Relaxed structures: ZnSnN2

Films of ZnSnN2 were cut with (010) or (100) faces. Each has the bulk's composition, and bare surfaces. Indices refer to the conventional cell of the ordered crystal (Pna21). On the hexagonal axes of the simpler crystal in which Zn and Sn aren't told apart, (010) is of the type {11-20} and (100) is of the type {10-10}. The in-plane lattice was held at the bulk's, and all atoms relaxed.

ZnSnN2 (Pna21), relaxed in PBEsol (GPAW):
{"group": "Pna2_1", "cell": {"a": 5.827, "b": 6.706, "c": 5.46}, "sites": [["N", "4a", 0.0791, 0.1234, 0.3737], ["N", "4a", 0.0831, 0.6266, 0.3803], ["Sn", "4a", 0.0884, 0.6249, 0.0005], ["Zn", "4a", 0.0831, 0.125, 0.0002]]}

The (010) surface of ZnSnN2 (Pna21), 10.1 Å film, relaxed in r2SCAN (VASP):
24
Lattice="5.4801 0 0 0 5.8551 0 0 0 21.4207" pbc="T T F"
N 0.732 0.364 6.437
N 3.426 2.379 6.534
Zn 2.597 0.601 6.737
Sn 5.413 2.16 6.668
Zn 0.015 5.331 8.101
N 0.679 3.409 8.155
Sn 2.757 3.441 8.154
N 3.456 5.373 8.191
N 0.676 0.478 9.842
Sn 2.755 0.513 9.892
Zn 0.011 2.444 9.881
N 3.437 2.463 9.878
N 0.697 3.392 11.542
Zn 2.751 3.411 11.539
Sn 0.015 5.342 11.529
N 3.416 5.377 11.579
N 0.716 0.482 13.23
Zn 2.755 0.524 13.319
Sn 0.016 2.414 13.267
N 3.419 2.446 13.266
Zn 5.337 5.255 14.683
Sn 2.673 3.695 14.753
N 0.686 3.476 14.887
N 3.472 5.491 14.983

The (010) surface of ZnSnN2 (Pna21), 10.1 Å film, relaxed in PBEsol (GPAW):
24
Lattice="5.4598 0 0 0 5.8267 0 0 0 21.4207" pbc="T T F"
N 0.729 0.358 6.446
N 3.405 2.378 6.537
Sn 5.386 2.146 6.699
Zn 2.577 0.614 6.766
Zn 0.022 5.315 8.114
N 0.672 3.403 8.175
Sn 2.747 3.429 8.166
N 3.453 5.356 8.194
N 0.672 0.479 9.84
Sn 2.748 0.514 9.895
Zn 0.013 2.428 9.882
N 3.433 2.459 9.888
N 0.703 3.368 11.532
Zn 2.743 3.399 11.539
Sn 0.018 5.312 11.526
N 3.402 5.348 11.581
N 0.723 0.47 13.227
N 3.402 2.424 13.246
Zn 2.751 0.512 13.306
Sn 0.017 2.397 13.255
Sn 2.656 3.68 14.721
Zn 5.307 5.213 14.655
N 0.675 3.449 14.884
N 3.459 5.469 14.974

The (100) surface of ZnSnN2 (Pna21), 8.8 Å film, relaxed in r2SCAN (VASP):
24
Lattice="6.7394 0 0 0 5.4801 0 0 0 19.8691" pbc="T T F"
N 2.585 0.722 6.514
N 5.879 0.665 6.597
Sn 5.886 2.645 6.681
Zn 2.54 2.581 6.867
Sn 0.929 0.043 7.388
Zn 4.167 0.016 7.375
N 0.848 3.447 7.453
N 4.211 3.471 7.506
N 0.813 0.695 9.42
N 4.238 0.689 9.484
Zn 0.823 2.736 9.515
Sn 4.235 2.761 9.506
Sn 2.505 0.021 10.363
N 2.502 3.429 10.385
N 5.926 3.435 10.449
Zn 5.917 5.476 10.354
N 2.528 0.731 12.363
N 5.891 0.707 12.416
Zn 2.573 2.756 12.495
Sn 5.811 2.783 12.481
Zn 4.199 5.321 13.002
Sn 0.853 5.385 13.188
N 0.861 3.405 13.272
N 4.155 3.462 13.355

The (100) surface of ZnSnN2 (Pna21), 8.8 Å film, relaxed in PBEsol (GPAW):
24
Lattice="6.7062 0 0 0 5.4598 0 0 0 19.8691" pbc="T T F"
N 2.573 0.72 6.524
N 5.838 0.656 6.599
Sn 5.852 2.634 6.705
Zn 2.523 2.565 6.9
Sn 0.918 0.045 7.401
Zn 4.14 0.026 7.406
N 0.846 3.433 7.477
N 4.179 3.471 7.517
N 0.799 0.696 9.425
N 4.224 0.68 9.476
Zn 0.82 2.721 9.506
Sn 4.215 2.751 9.51
Sn 2.491 0.021 10.359
N 2.482 3.41 10.393
N 5.907 3.425 10.444
Zn 5.886 5.451 10.363
N 2.527 0.741 12.352
N 5.86 0.703 12.392
Zn 2.566 2.756 12.463
Sn 5.788 2.775 12.468
Zn 4.183 5.294 12.969
Sn 0.855 5.364 13.164
N 0.868 3.386 13.27
N 4.133 3.45 13.345
